Computed properties of Li2AgBiI6 (R3)

Li2AgBiI6 was derived from Li2AgBiCl6 (R3) by replacing Cl by I.

We optimised the atoms and lattice with plane-wave r2SCAN in our DFT code, keeping the symmetry. We then ran the hybrid HSE06 (our DFT code) on the result.

Computing times, on virtual CPUs of a shared AMD EPYC server
Method | k-points | One run
r2SCAN (our DFT code) | 5×5×5 | 2.2 min on 1 CPU
r2SCAN+D3(BJ) (VASP) | 5×5×5 | not given
HSE06 (our DFT code) | 3×3×3 | 61 s on 2 CPUs
DD-RSH-CAM+SOC (our DFT code) | 3×3×3 | 6.2 min on 8 CPUs
One run is the wall time to compute the 10-atom cell from scratch, at fixed geometry with those k-points, plus any analysis of its bands, orbitals and charges, which differs between methods. One run of DD-RSH-CAM+SOC (our DFT code) leaves out the run for its permittivity.

An atom moved by 1.3 Å as the cell relaxed, so its bonds may not be those that it was built with. Spin-orbit coupling is left out of the properties listed below, though the crystal holds Bi and I. The formation energy's elemental references include the I2 molecule.

Method | Band gap (eV) | Formation energy (eV/atom) | Volume per atom (Å³)
r2SCAN | 2.92 | −0.948 | 35.45
HSE06 | 3.40 | n/a | n/a

In r2SCAN the gap is direct; the valence edge is mainly I p; the conduction edge is mainly Bi p and I p. rMS-RPBEl in the program VASP has no result, as its relaxation didn't settle in 14 steps. The machine-learned potential PET-MAD-S 1.6+D3(BJ) has no result, as it relaxes the crystal to another structure.

At 0 K, r2SCAN finds a vibration that is very soft or unstable.

The crystal is trigonal (R3). Its primitive cell in JSON:
{"lattice_angstrom": [[3.8109, 2.2002, 7.0471], [-3.8109, 2.2002, 7.0471], [0.0, -4.4004, 7.0471]], "species": ["Li", "Li", "I", "I", "I", "I", "I", "I", "Ag", "Bi"], "fractional": [[0.9983, 0.9983, 0.9983], [0.5183, 0.5183, 0.5183], [0.3932, 0.1157, 0.7508], [0.1157, 0.7508, 0.3932], [0.7508, 0.3932, 0.1157], [0.6029, 0.9116, 0.2417], [0.9116, 0.2417, 0.6029], [0.2417, 0.6029, 0.9116], [0.7371, 0.7371, 0.7371], [0.3249, 0.3249, 0.3249]]}